Relaxed structures: LuNi2B2C

In LuNi2B2C, every Ni atom was replaced by Fe or Au. Each began in the structure of LuNi2B2C, and the atoms and the lattice relaxed within its symmetry.

LuAu2B2C (I4/mmm), unstable to distortion according to a learned potential, relaxed in PW91 (GPAW):
{"group": "I4/mmm", "cell": {"a": 3.841, "c": 11.316}, "sites": [["Au", "4d", 0, 0.5, 0.25], ["B", "4e", 0, 0, 0.3721], ["C", "2b", 0, 0, 0.5], ["Lu", "2a", 0, 0, 0]]}

LuAu2B2C (I4/mmm), held on the lattice of LuNi2B2C, relaxed in PBEsol (VASP):
{"group": "I4/mmm", "cell": {"a": 3.429, "c": 10.482}, "sites": [["Au", "4d", 0, 0.5, 0.25], ["B", "4e", 0, 0, 0.3701], ["C", "2b", 0, 0, 0.5], ["Lu", "2a", 0, 0, 0]]}
